Relaxed structures: Hf4Zr3C3N4

In Hf4Zr3C3N4, every Zr atom was replaced by Ti or Mo. Each began in the structure of Hf4Zr3C3N4, and the atoms and the lattice relaxed within its symmetry.

Hf4Ti3C3N4 (I4mm), held on the lattice of Hf4Zr3C3N4, relaxed in PBE (VASP):
{"group": "I4mm", "cell": {"a": 3.259, "c": 32.302}, "sites": [["C", "2a", 0, 0, 0.0707], ["C", "2a", 0, 0, 0.2107], ["C", "2a", 0, 0, 0.7888], ["Hf", "2a", 0, 0, 0.2879], ["Hf", "2a", 0, 0, 0.4295], ["Hf", "2a", 0, 0, 0.571], ["Hf", "2a", 0, 0, 0.7118], ["N", "2a", 0, 0, 0.3589], ["N", "2a", 0, 0, 0.4995], ["N", "2a", 0, 0, 0.6417], ["N", "2a", 0, 0, 0.9294], ["Ti", "2a", 0, 0, 0.0027], ["Ti", "2a", 0, 0, 0.1417], ["Ti", "2a", 0, 0, 0.8557]]}
